Relaxed structures: Na3AlF6

In Na3AlF6, one Al atom in 4 was replaced by Si, Ga or In. All runs used one cell of 40 atoms, in which the atoms and the lattice relaxed.

Na3AlF6 (P21/c), relaxed in r2SCAN+D3(BJ):
{"group": "P2_1/c", "cell": {"a": 5.32, "b": 5.562, "c": 9.292, "beta": 124.51}, "sites": [["Al", "2d", 0.5, 0, 0.5], ["F", "4e", 0.1744, 0.1744, 0.4507], ["F", "4e", 0.2696, 0.7291, 0.4336], ["F", "4e", 0.3894, 0.0473, 0.2788], ["Na", "2a", 0, 0, 0], ["Na", "4e", 0.2287, 0.0598, 0.7469]]}

Na3AlF6 (P21/c), relaxed in PBE0:
{"group": "P2_1/c", "cell": {"a": 5.405, "b": 5.617, "c": 9.47, "beta": 124.62}, "sites": [["Al", "2d", 0.5, 0, 0.5], ["F", "4e", 0.1805, 0.1746, 0.4525], ["F", "4e", 0.2688, 0.7331, 0.4327], ["F", "4e", 0.3905, 0.0494, 0.2822], ["Na", "2a", 0, 0, 0], ["Na", "4e", 0.2297, 0.0543, 0.7458]]}

Si substituting for Al in Na3AlF6 (P21/c), 1 in 4, relaxed in r2SCAN:
{"group": "P-1", "cell": {"a": 7.824, "b": 7.839, "c": 9.482, "alpha": 113.58, "beta": 112.97, "gamma": 92.18}, "sites": [["Al", "1d", 0.5, 0, 0], ["Al", "2i", 0.248, 0.2497, 0.5004], ["F", "2i", 0.0007, 0.735, 0.5643], ["F", "2i", 0.0143, 0.2656, 0.9266], ["F", "2i", 0.0721, 0.5182, 0.2018], ["F", "2i", 0.1802, 0.0043, 0.4585], ["F", "2i", 0.2146, 0.1636, 0.2803], ["F", "2i", 0.2327, 0.5691, 0.0461], ["F", "2i", 0.2554, 0.9283, 0.9595], ["F", "2i", 0.2819, 0.3362, 0.7206], ["F", "2i", 0.315, 0.4949, 0.5394], ["F", "2i", 0.4141, 0.9592, 0.7782], ["F", "2i", 0.4815, 0.2493, 0.0639], ["F", "2i", 0.4987, 0.2365, 0.567], ["Na", "1a", 0, 0, 0], ["Na", "1e", 0.5, 0.5, 0], ["Na", "2i", 0.1432, 0.0815, 0.7345], ["Na", "2i", 0.1694, 0.6155, 0.7482], ["Na", "2i", 0.247, 0.7474, 0.4941], ["Na", "2i", 0.3534, 0.9032, 0.2552], ["Na", "2i", 0.371, 0.4032, 0.2653], ["Si", "1c", 0, 0.5, 0]]}

Si substituting for Al in Na3AlF6 (P21/c), 1 in 4, relaxed in PBEsol:
{"group": "P-1", "cell": {"a": 7.878, "b": 7.891, "c": 9.574, "alpha": 113.62, "beta": 113.08, "gamma": 92.0}, "sites": [["Al", "1d", 0.5, 0, 0], ["Al", "2i", 0.2482, 0.2498, 0.5], ["F", "2i", 0.0001, 0.7353, 0.5648], ["F", "2i", 0.0169, 0.2667, 0.9276], ["F", "2i", 0.0716, 0.518, 0.201], ["F", "2i", 0.181, 0.0049, 0.4585], ["F", "2i", 0.2151, 0.1635, 0.2808], ["F", "2i", 0.2323, 0.5709, 0.0471], ["F", "2i", 0.2559, 0.9296, 0.9594], ["F", "2i", 0.2823, 0.3365, 0.7194], ["F", "2i", 0.3146, 0.4944, 0.5388], ["F", "2i", 0.4142, 0.9603, 0.7793], ["F", "2i", 0.4823, 0.2491, 0.0643], ["F", "2i", 0.4983, 0.2363, 0.5662], ["Na", "1a", 0, 0, 0], ["Na", "1e", 0.5, 0.5, 0], ["Na", "2i", 0.1429, 0.0832, 0.7341], ["Na", "2i", 0.1683, 0.6168, 0.7488], ["Na", "2i", 0.247, 0.7477, 0.4947], ["Na", "2i", 0.3561, 0.9038, 0.2569], ["Na", "2i", 0.3723, 0.4009, 0.2651], ["Si", "1c", 0, 0.5, 0]]}

Si substituting for Al in Na3AlF6 (P21/c), 1 in 4, relaxed in r2SCAN+D3(BJ):
{"group": "P-1", "cell": {"a": 7.78, "b": 7.796, "c": 9.412, "alpha": 113.56, "beta": 112.97, "gamma": 92.22}, "sites": [["Al", "1d", 0.5, 0, 0], ["Al", "2i", 0.2481, 0.2497, 0.5004], ["F", "2i", 0.0012, 0.7338, 0.5637], ["F", "2i", 0.0145, 0.2645, 0.927], ["F", "2i", 0.0716, 0.519, 0.2033], ["F", "2i", 0.179, 0.0031, 0.4571], ["F", "2i", 0.2143, 0.1644, 0.2792], ["F", "2i", 0.234, 0.5693, 0.047], ["F", "2i", 0.2543, 0.9262, 0.9584], ["F", "2i", 0.2822, 0.3356, 0.7217], ["F", "2i", 0.3159, 0.4961, 0.5404], ["F", "2i", 0.4144, 0.9581, 0.7769], ["F", "2i", 0.4789, 0.2494, 0.0626], ["F", "2i", 0.4995, 0.236, 0.5671], ["Na", "1a", 0, 0, 0], ["Na", "1e", 0.5, 0.5, 0], ["Na", "2i", 0.1442, 0.0814, 0.736], ["Na", "2i", 0.1694, 0.6142, 0.7473], ["Na", "2i", 0.2467, 0.7473, 0.4937], ["Na", "2i", 0.3522, 0.9034, 0.2551], ["Na", "2i", 0.3697, 0.4046, 0.2646], ["Si", "1c", 0, 0.5, 0]]}

Si substituting for Al in Na3AlF6 (P21/c), 1 in 4, relaxed in HSE06:
{"group": "P-1", "cell": {"a": 7.889, "b": 7.901, "c": 9.616, "alpha": 113.6, "beta": 113.05, "gamma": 91.95}, "sites": [["Al", "1d", 0.5, 0, 0], ["Al", "2i", 0.2481, 0.2501, 0.5011], ["F", "2i", 0.0009, 0.2649, 0.4361], ["F", "2i", 0.0145, 0.2684, 0.9244], ["F", "2i", 0.0709, 0.5137, 0.1972], ["F", "2i", 0.1811, 0.0073, 0.4615], ["F", "2i", 0.2161, 0.1636, 0.2842], ["F", "2i", 0.2301, 0.5691, 0.0461], ["F", "2i", 0.2576, 0.9308, 0.9604], ["F", "2i", 0.2808, 0.337, 0.7183], ["F", "2i", 0.3136, 0.4934, 0.5392], ["F", "2i", 0.4143, 0.9606, 0.781], ["F", "2i", 0.4833, 0.2479, 0.0642], ["F", "2i", 0.4968, 0.2369, 0.5678], ["Na", "1a", 0, 0, 0], ["Na", "1e", 0.5, 0.5, 0], ["Na", "2i", 0.1421, 0.0828, 0.7326], ["Na", "2i", 0.1683, 0.6183, 0.7488], ["Na", "2i", 0.2472, 0.7473, 0.494], ["Na", "2i", 0.3565, 0.9032, 0.2555], ["Na", "2i", 0.3735, 0.3987, 0.2652], ["Si", "1c", 0, 0.5, 0]]}

Ga substituting for Al in Na3AlF6 (P21/c), 1 in 4, relaxed in r2SCAN:
{"group": "P-1", "cell": {"a": 7.766, "b": 7.767, "c": 9.391, "alpha": 113.01, "beta": 113.1, "gamma": 92.51}, "sites": [["Al", "1c", 0, 0.5, 0], ["Al", "2i", 0.2502, 0.2501, 0.5006], ["F", "2i", 0.0023, 0.177, 0.4542], ["F", "2i", 0.0335, 0.5807, 0.2205], ["F", "2i", 0.0747, 0.7474, 0.0466], ["F", "2i", 0.1713, 0.2191, 0.2813], ["F", "2i", 0.2304, 0.4994, 0.5655], ["F", "2i", 0.2397, 0.0195, 0.926], ["F", "2i", 0.2492, 0.4803, 0.066], ["F", "2i", 0.268, 0.0003, 0.4337], ["F", "2i", 0.3299, 0.2811, 0.7201], ["F", "2i", 0.4191, 0.74, 0.9438], ["F", "2i", 0.4756, 0.9208, 0.7735], ["F", "2i", 0.4989, 0.3244, 0.5497], ["Ga", "1d", 0.5, 0, 0], ["Na", "1a", 0, 0, 0], ["Na", "1e", 0.5, 0.5, 0], ["Na", "2i", 0.0816, 0.1433, 0.7413], ["Na", "2i", 0.1019, 0.6612, 0.7504], ["Na", "2i", 0.2507, 0.7498, 0.5001], ["Na", "2i", 0.3908, 0.8313, 0.248], ["Na", "2i", 0.4136, 0.3581, 0.2543]]}

Ga substituting for Al in Na3AlF6 (P21/c), 1 in 4, relaxed in PBEsol:
{"group": "P-1", "cell": {"a": 7.821, "b": 7.822, "c": 9.486, "alpha": 113.21, "beta": 113.11, "gamma": 92.3}, "sites": [["Al", "1d", 0.5, 0, 0], ["Al", "2i", 0.2502, 0.2502, 0.5007], ["F", "2i", 0.0005, 0.2666, 0.4329], ["F", "2i", 0.0185, 0.2398, 0.9254], ["F", "2i", 0.0803, 0.524, 0.2256], ["F", "2i", 0.1785, 0.0032, 0.4552], ["F", "2i", 0.2201, 0.1704, 0.2825], ["F", "2i", 0.2536, 0.9268, 0.9544], ["F", "2i", 0.2591, 0.5797, 0.055], ["F", "2i", 0.2803, 0.3307, 0.7191], ["F", "2i", 0.3229, 0.498, 0.5489], ["F", "2i", 0.4183, 0.9675, 0.7806], ["F", "2i", 0.4817, 0.2491, 0.067], ["F", "2i", 0.4993, 0.2317, 0.5665], ["Ga", "1c", 0, 0.5, 0], ["Na", "1a", 0, 0, 0], ["Na", "1e", 0.5, 0.5, 0], ["Na", "2i", 0.142, 0.0837, 0.7405], ["Na", "2i", 0.1665, 0.6105, 0.7528], ["Na", "2i", 0.2503, 0.7493, 0.4999], ["Na", "2i", 0.3409, 0.8968, 0.2489], ["Na", "2i", 0.3594, 0.4113, 0.2549]]}

Ga substituting for Al in Na3AlF6 (P21/c), 1 in 4, relaxed in r2SCAN+D3(BJ):
{"group": "P-1", "cell": {"a": 7.725, "b": 7.726, "c": 9.324, "alpha": 112.97, "beta": 113.03, "gamma": 92.62}, "sites": [["Al", "1c", 0, 0.5, 0], ["Al", "2i", 0.2503, 0.2501, 0.5006], ["F", "2i", 0.0013, 0.1758, 0.4536], ["F", "2i", 0.0339, 0.5803, 0.2215], ["F", "2i", 0.0758, 0.7484, 0.0474], ["F", "2i", 0.1715, 0.2186, 0.2802], ["F", "2i", 0.2293, 0.4998, 0.5651], ["F", "2i", 0.2393, 0.0207, 0.9262], ["F", "2i", 0.2497, 0.4794, 0.0656], ["F", "2i", 0.269, 0.9998, 0.434], ["F", "2i", 0.3296, 0.2815, 0.7211], ["F", "2i", 0.4177, 0.739, 0.943], ["F", "2i", 0.4755, 0.9212, 0.7725], ["F", "2i", 0.4999, 0.3257, 0.5504], ["Ga", "1d", 0.5, 0, 0], ["Na", "1a", 0, 0, 0], ["Na", "1e", 0.5, 0.5, 0], ["Na", "2i", 0.0806, 0.1441, 0.7416], ["Na", "2i", 0.1011, 0.662, 0.7497], ["Na", "2i", 0.2507, 0.7498, 0.5001], ["Na", "2i", 0.3915, 0.8302, 0.2483], ["Na", "2i", 0.4144, 0.3572, 0.2538]]}

Ga substituting for Al in Na3AlF6 (P21/c), 1 in 4, relaxed in PBE0:
{"group": "P-1", "cell": {"a": 7.824, "b": 7.826, "c": 9.506, "alpha": 113.23, "beta": 113.07, "gamma": 92.25}, "sites": [["Al", "1d", 0.5, 0, 0], ["Al", "2i", 0.2503, 0.2501, 0.5007], ["F", "2i", 0.0016, 0.2663, 0.4329], ["F", "2i", 0.0185, 0.2408, 0.9258], ["F", "2i", 0.0797, 0.524, 0.2244], ["F", "2i", 0.1791, 0.0041, 0.4553], ["F", "2i", 0.221, 0.171, 0.284], ["F", "2i", 0.2549, 0.9268, 0.955], ["F", "2i", 0.2581, 0.5791, 0.0548], ["F", "2i", 0.2796, 0.33, 0.7176], ["F", "2i", 0.3223, 0.497, 0.5488], ["F", "2i", 0.4184, 0.9678, 0.7819], ["F", "2i", 0.4814, 0.248, 0.067], ["F", "2i", 0.4983, 0.2319, 0.5665], ["Ga", "1c", 0, 0.5, 0], ["Na", "1a", 0, 0, 0], ["Na", "1e", 0.5, 0.5, 0], ["Na", "2i", 0.1415, 0.084, 0.7405], ["Na", "2i", 0.1661, 0.6106, 0.7524], ["Na", "2i", 0.2501, 0.7492, 0.4998], ["Na", "2i", 0.3417, 0.8966, 0.2487], ["Na", "2i", 0.3598, 0.4111, 0.2553]]}

Ga substituting for Al in Na3AlF6 (P21/c), 1 in 4, relaxed in HSE06:
{"group": "P-1", "cell": {"a": 7.826, "b": 7.828, "c": 9.509, "alpha": 113.24, "beta": 113.07, "gamma": 92.25}, "sites": [["Al", "1d", 0.5, 0, 0], ["Al", "2i", 0.2503, 0.2501, 0.5007], ["F", "2i", 0.0016, 0.2662, 0.4328], ["F", "2i", 0.0184, 0.2408, 0.9257], ["F", "2i", 0.0797, 0.5239, 0.2243], ["F", "2i", 0.1792, 0.0042, 0.4554], ["F", "2i", 0.2211, 0.171, 0.2841], ["F", "2i", 0.2549, 0.9269, 0.955], ["F", "2i", 0.258, 0.579, 0.0547], ["F", "2i", 0.2795, 0.33, 0.7176], ["F", "2i", 0.3222, 0.4969, 0.5488], ["F", "2i", 0.4184, 0.9679, 0.782], ["F", "2i", 0.4815, 0.248, 0.067], ["F", "2i", 0.4983, 0.2321, 0.5666], ["Ga", "1c", 0, 0.5, 0], ["Na", "1a", 0, 0, 0], ["Na", "1e", 0.5, 0.5, 0], ["Na", "2i", 0.1414, 0.084, 0.7404], ["Na", "2i", 0.1661, 0.6107, 0.7525], ["Na", "2i", 0.2501, 0.7492, 0.4998], ["Na", "2i", 0.3417, 0.8965, 0.2486], ["Na", "2i", 0.3599, 0.4111, 0.2554]]}

In substituting for Al in Na3AlF6 (P21/c), 1 in 4, relaxed in r2SCAN:
{"group": "P-1", "cell": {"a": 7.818, "b": 7.829, "c": 9.48, "alpha": 113.33, "beta": 112.35, "gamma": 92.68}, "sites": [["Al", "1d", 0.5, 0, 0], ["Al", "2i", 0.2504, 0.2504, 0.5012], ["F", "2i", 0.0023, 0.2655, 0.4352], ["F", "2i", 0.0186, 0.2177, 0.9097], ["F", "2i", 0.0756, 0.5078, 0.2376], ["F", "2i", 0.18, 0.0051, 0.4609], ["F", "2i", 0.2209, 0.1718, 0.2846], ["F", "2i", 0.26, 0.9207, 0.9648], ["F", "2i", 0.2798, 0.3332, 0.7193], ["F", "2i", 0.2856, 0.5935, 0.0806], ["F", "2i", 0.3249, 0.4985, 0.5509], ["F", "2i", 0.4092, 0.9571, 0.7778], ["F", "2i", 0.4748, 0.2459, 0.0633], ["F", "2i", 0.4965, 0.2276, 0.5604], ["In", "1c", 0, 0.5, 0], ["Na", "1a", 0, 0, 0], ["Na", "1e", 0.5, 0.5, 0], ["Na", "2i", 0.1413, 0.0758, 0.7285], ["Na", "2i", 0.177, 0.6171, 0.746], ["Na", "2i", 0.2476, 0.7458, 0.4963], ["Na", "2i", 0.3519, 0.9102, 0.2563], ["Na", "2i", 0.3629, 0.4126, 0.2596]]}

In substituting for Al in Na3AlF6 (P21/c), 1 in 4, relaxed in PBEsol:
{"group": "P-1", "cell": {"a": 7.871, "b": 7.883, "c": 9.576, "alpha": 113.45, "beta": 112.46, "gamma": 92.44}, "sites": [["Al", "1d", 0.5, 0, 0], ["Al", "2i", 0.2507, 0.2504, 0.5017], ["F", "2i", 0.0025, 0.264, 0.4345], ["F", "2i", 0.0179, 0.2184, 0.9101], ["F", "2i", 0.077, 0.5082, 0.2364], ["F", "2i", 0.1816, 0.0059, 0.4616], ["F", "2i", 0.2224, 0.1714, 0.2863], ["F", "2i", 0.2609, 0.9221, 0.9657], ["F", "2i", 0.2789, 0.3334, 0.7183], ["F", "2i", 0.284, 0.5922, 0.0783], ["F", "2i", 0.3232, 0.4979, 0.5508], ["F", "2i", 0.4084, 0.9586, 0.779], ["F", "2i", 0.4761, 0.2458, 0.0644], ["F", "2i", 0.4968, 0.2294, 0.5621], ["In", "1c", 0, 0.5, 0], ["Na", "1a", 0, 0, 0], ["Na", "1e", 0.5, 0.5, 0], ["Na", "2i", 0.1398, 0.0778, 0.7282], ["Na", "2i", 0.1743, 0.6179, 0.7468], ["Na", "2i", 0.2477, 0.7457, 0.4961], ["Na", "2i", 0.3535, 0.9085, 0.2549], ["Na", "2i", 0.3642, 0.4102, 0.2597]]}

In substituting for Al in Na3AlF6 (P21/c), 1 in 4, relaxed in r2SCAN+D3(BJ):
{"group": "P-1", "cell": {"a": 7.777, "b": 7.787, "c": 9.413, "alpha": 113.25, "beta": 112.33, "gamma": 92.79}, "sites": [["Al", "1d", 0.5, 0, 0], ["Al", "2i", 0.2502, 0.2504, 0.5011], ["F", "2i", 0.0017, 0.2665, 0.4355], ["F", "2i", 0.0193, 0.2172, 0.9095], ["F", "2i", 0.075, 0.5069, 0.2383], ["F", "2i", 0.1789, 0.0042, 0.4601], ["F", "2i", 0.22, 0.172, 0.2833], ["F", "2i", 0.2588, 0.9197, 0.9637], ["F", "2i", 0.2802, 0.333, 0.7203], ["F", "2i", 0.2869, 0.5948, 0.082], ["F", "2i", 0.3262, 0.4994, 0.5513], ["F", "2i", 0.41, 0.9561, 0.7767], ["F", "2i", 0.4736, 0.2463, 0.0622], ["F", "2i", 0.4967, 0.2263, 0.5597], ["In", "1c", 0, 0.5, 0], ["Na", "1a", 0, 0, 0], ["Na", "1e", 0.5, 0.5, 0], ["Na", "2i", 0.1426, 0.0748, 0.7291], ["Na", "2i", 0.1784, 0.6166, 0.7458], ["Na", "2i", 0.2475, 0.7456, 0.4959], ["Na", "2i", 0.3512, 0.9111, 0.2574], ["Na", "2i", 0.3621, 0.4132, 0.259]]}

In substituting for Al in Na3AlF6 (P21/c), 1 in 4, relaxed in PBE0:
{"group": "P-1", "cell": {"a": 7.876, "b": 7.891, "c": 9.602, "alpha": 113.52, "beta": 112.37, "gamma": 92.38}, "sites": [["Al", "1d", 0.5, 0, 0], ["Al", "2i", 0.2509, 0.2503, 0.5018], ["F", "2i", 0.0036, 0.2634, 0.4342], ["F", "2i", 0.0196, 0.2197, 0.9117], ["F", "2i", 0.0773, 0.51, 0.2358], ["F", "2i", 0.1824, 0.0067, 0.4616], ["F", "2i", 0.224, 0.1719, 0.2882], ["F", "2i", 0.2622, 0.9222, 0.966], ["F", "2i", 0.2777, 0.3325, 0.7167], ["F", "2i", 0.2822, 0.5921, 0.0761], ["F", "2i", 0.3224, 0.4968, 0.5508], ["F", "2i", 0.4086, 0.9603, 0.7808], ["F", "2i", 0.4764, 0.2448, 0.0655], ["F", "2i", 0.496, 0.2302, 0.5627], ["In", "1c", 0, 0.5, 0], ["Na", "1a", 0, 0, 0], ["Na", "1e", 0.5, 0.5, 0], ["Na", "2i", 0.139, 0.0779, 0.7279], ["Na", "2i", 0.1733, 0.6178, 0.7466], ["Na", "2i", 0.248, 0.7458, 0.4968], ["Na", "2i", 0.3543, 0.908, 0.2543], ["Na", "2i", 0.3649, 0.41, 0.2606]]}

In substituting for Al in Na3AlF6 (P21/c), 1 in 4, relaxed in HSE06:
{"group": "P-1", "cell": {"a": 7.878, "b": 7.893, "c": 9.605, "alpha": 113.52, "beta": 112.37, "gamma": 92.37}, "sites": [["Al", "1d", 0.5, 0, 0], ["Al", "2i", 0.2509, 0.2503, 0.5018], ["F", "2i", 0.0037, 0.2633, 0.4342], ["F", "2i", 0.0194, 0.2197, 0.9116], ["F", "2i", 0.0773, 0.5099, 0.2357], ["F", "2i", 0.1825, 0.0068, 0.4617], ["F", "2i", 0.2241, 0.1719, 0.2883], ["F", "2i", 0.2623, 0.9222, 0.9661], ["F", "2i", 0.2777, 0.3325, 0.7166], ["F", "2i", 0.2822, 0.592, 0.0761], ["F", "2i", 0.3223, 0.4967, 0.5507], ["F", "2i", 0.4085, 0.9603, 0.7808], ["F", "2i", 0.4764, 0.2448, 0.0656], ["F", "2i", 0.496, 0.2303, 0.5628], ["In", "1c", 0, 0.5, 0], ["Na", "1a", 0, 0, 0], ["Na", "1e", 0.5, 0.5, 0], ["Na", "2i", 0.1389, 0.078, 0.7278], ["Na", "2i", 0.1732, 0.6179, 0.7467], ["Na", "2i", 0.248, 0.7458, 0.4967], ["Na", "2i", 0.3544, 0.9079, 0.2542], ["Na", "2i", 0.3649, 0.4099, 0.2606]]}
